Relaxed structures: Pt2Se3Te

Sheets with different numbers of (0001) layers were taken from layered Pt2Se3Te, stacked as in the bulk. Each sheet stands free in vacuum, and its atoms and in-plane lattice relaxed.

A sheet of Pt2Se3Te (P3m1), 1 layer, relaxed in PBE+D3(BJ):
6
Lattice="3.8172 0 0 -1.9086 3.3058 0 0 0 20.5456" pbc="T T F"
Se 0 0 6.418
Pt 1.909 1.102 7.702
Se 0 2.204 8.946
Te 0 0 11.38
Pt 1.909 1.102 12.8
Se 0 2.204 14.129

A sheet of Pt2Se3Te (P3m1), 2 layers, relaxed in PBE+D3(BJ):
12
Lattice="3.8336 0 0 -1.9168 3.32 0 0 0 30.2678" pbc="T T F"
Se 0 0 6.406
Pt 1.917 1.107 7.682
Se 0 2.213 8.919
Te 0 0 11.323
Pt 1.917 1.107 12.752
Se 0 2.213 14.05
Se 0 0 16.235
Pt 1.917 1.107 17.493
Se 0 2.213 18.734
Te 0 0 21.118
Pt 1.917 1.107 22.526
Se 0 2.213 23.847

A sheet of Pt2Se3Te (P3m1), 3 layers, relaxed in PBE+D3(BJ):
18
Lattice="3.8396 0 0 -1.9198 3.3252 0 0 0 39.9901" pbc="T T F"
Se 0 0 6.417
Pt 1.92 1.108 7.687
Se 0 2.217 8.922
Te 0 0 11.314
Pt 1.92 1.108 12.738
Se 0 2.217 14.034
Se 0 0 16.208
Pt 1.92 1.108 17.466
Se 0 2.217 18.707
Te 0 0 21.063
Pt 1.92 1.108 22.489
Se 0 2.217 23.783
Se 0 0 25.971
Pt 1.92 1.108 27.225
Se 0 2.217 28.463
Te 0 0 30.838
Pt 1.92 1.108 32.243
Se 0 2.217 33.559
